Monoclinic VRuCoNiSi8 from first principles

VRuCoNiSi8 was modelled from Ru2CoNiSi8 (C2/m; itself made from NiSi2 by substitution) by replacing 50% of the Ru by V in an ordered pattern.

Method
We optimised the atoms and lattice with plane-wave PBE in VASP, keeping the symmetry. For comparison we relaxed it with the machine-learned potential MACE-MPA-0.

Computing times, on virtual CPUs of a shared server
Method | k-points | One run
PBE (VASP) | 9×9×5 | not given
MS2 (GPAW) | 9×9×5 | 18 min on 8 CPUs
MACE-MPA-0 | n/a | under 1 s on 1 CPU
One run is the wall time to compute the 12-atom cell from scratch, at fixed geometry with those k-points, plus any analysis of its bands, orbitals and charges, which differs between methods.

The density of states is a broadened average over interpolated bands, and can be 20% or more from the value at the Fermi level itself. The properties listed below are for a state with no moment on Co or Ni.

Structure
The crystal is monoclinic (Cm). Its primitive cell in extended XYZ format, in Å:
12
Lattice="-7.4558 -0.1261 0.1163 -6.4786 -3.6924 0.1163 1.078 0.2954 6.3054" pbc="T T T"
Si -7.742 -2.122 1.348
Si -8.542 -2.341 3.69
Si -4.381 -1.201 2.838
Si -5.1 -1.398 5.231
Si -0.142 -0.039 4.379
Si -2.398 -0.657 0.302
Si -10.402 -2.85 6.162
Si -12.701 -3.48 2.188
Co -6.446 -1.767 3.333
Ni -13.911 -3.812 0.244
V -10.143 -2.779 1.971
Ru -2.737 -0.75 4.506

Properties
Property | Method and value
Formation energy (eV/atom) | PBE gives −0.293, MACE-MPA-0 gives −0.296
Volume per atom (Å³) | PBE gives 14.08, MACE-MPA-0 gives 14.09
Bulk modulus (GPa) | MACE-MPA-0 gives 150
Density of states within 0.4 eV of E_F (states/eV per atom) | PBE gives 0.37

It has no band gap in PBE.

Stability
At 0 K, MACE-MPA-0 finds no imaginary vibration in a supercell of 24 atoms. Its PBE energy of mixing from Ru2CoNiSi8 and V2CoNiSi8 in the C2/m structure is +16 meV/atom.